Relaxed structures: HfMoN2

Biaxial strain was applied to HfMoN2 in the (0001) plane. Positive strain is tensile. The atoms and the rest of the lattice relaxed, so that the only stress is the imposed one.

HfMoN2 (P-6m2), relaxed in PBE (our DFT code):
{"group": "P-6m2", "cell": {"a": 3.639, "c": 4.446}, "sites": [["Hf", "1c", "1/3", "2/3", 0], ["Mo", "1b", 0, 0, 0.5], ["N", "1a", 0, 0, 0], ["N", "1d", "1/3", "2/3", 0.5]]}

HfMoN2 (P-6m2), -1.5% biaxial strain in the (0001) plane, relaxed in PBE (our DFT code):
{"group": "P-6m2", "cell": {"a": 3.584, "c": 4.478}, "sites": [["Hf", "1c", "1/3", "2/3", 0], ["Mo", "1b", 0, 0, 0.5], ["N", "1a", 0, 0, 0], ["N", "1d", "1/3", "2/3", 0.5]]}

HfMoN2 (P-6m2), -1.5% biaxial strain in the (0001) plane, relaxed in PBEsol (Quantum ESPRESSO):
{"group": "P-6m2", "cell": {"a": 3.553, "c": 4.418}, "sites": [["Hf", "1c", "1/3", "2/3", 0], ["Mo", "1b", 0, 0, 0.5], ["N", "1a", 0, 0, 0], ["N", "1d", "1/3", "2/3", 0.5]]}

HfMoN2 (P-6m2), -3% biaxial strain in the (0001) plane, relaxed in PBE (our DFT code):
{"group": "P-6m2", "cell": {"a": 3.53, "c": 4.51}, "sites": [["Hf", "1c", "1/3", "2/3", 0], ["Mo", "1b", 0, 0, 0.5], ["N", "1a", 0, 0, 0], ["N", "1d", "1/3", "2/3", 0.5]]}

HfMoN2 (P-6m2), -3% biaxial strain in the (0001) plane, relaxed in PBEsol (Quantum ESPRESSO):
{"group": "P-6m2", "cell": {"a": 3.498, "c": 4.448}, "sites": [["Hf", "1c", "1/3", "2/3", 0], ["Mo", "1b", 0, 0, 0.5], ["N", "1a", 0, 0, 0], ["N", "1d", "1/3", "2/3", 0.5]]}

HfMoN2 (P-6m2), -4.5% biaxial strain in the (0001) plane, relaxed in PBE (our DFT code):
{"group": "P-6m2", "cell": {"a": 3.475, "c": 4.572}, "sites": [["Hf", "1c", "1/3", "2/3", 0], ["Mo", "1b", 0, 0, 0.5], ["N", "1a", 0, 0, 0], ["N", "1d", "1/3", "2/3", 0.5]]}

HfMoN2 (P-6m2), -4.5% biaxial strain in the (0001) plane, relaxed in PBEsol (Quantum ESPRESSO):
{"group": "P-6m2", "cell": {"a": 3.444, "c": 4.492}, "sites": [["Hf", "1c", "1/3", "2/3", 0], ["Mo", "1b", 0, 0, 0.5], ["N", "1a", 0, 0, 0], ["N", "1d", "1/3", "2/3", 0.5]]}

HfMoN2 (P-6m2), -4.5% biaxial strain in the (0001) plane, relaxed in r2SCAN (our DFT code):
{"group": "P-6m2", "cell": {"a": 3.455, "c": 4.535}, "sites": [["Hf", "1c", "1/3", "2/3", 0], ["Mo", "1b", 0, 0, 0.5], ["N", "1a", 0, 0, 0], ["N", "1d", "1/3", "2/3", 0.5]]}

HfMoN2 (P-6m2), -4.5% biaxial strain in the (0001) plane, other dimensions held, relaxed in PBE (our DFT code):
{"group": "P-6m2", "cell": {"a": 3.475, "c": 4.446}, "sites": [["Hf", "1c", "1/3", "2/3", 0], ["Mo", "1b", 0, 0, 0.5], ["N", "1a", 0, 0, 0], ["N", "1d", "1/3", "2/3", 0.5]]}

HfMoN2 (P-6m2), -4.5% biaxial strain in the (0001) plane, other dimensions held, relaxed in PBEsol (Quantum ESPRESSO):
{"group": "P-6m2", "cell": {"a": 3.444, "c": 4.387}, "sites": [["Hf", "1c", "1/3", "2/3", 0], ["Mo", "1b", 0, 0, 0.5], ["N", "1a", 0, 0, 0], ["N", "1d", "1/3", "2/3", 0.5]]}
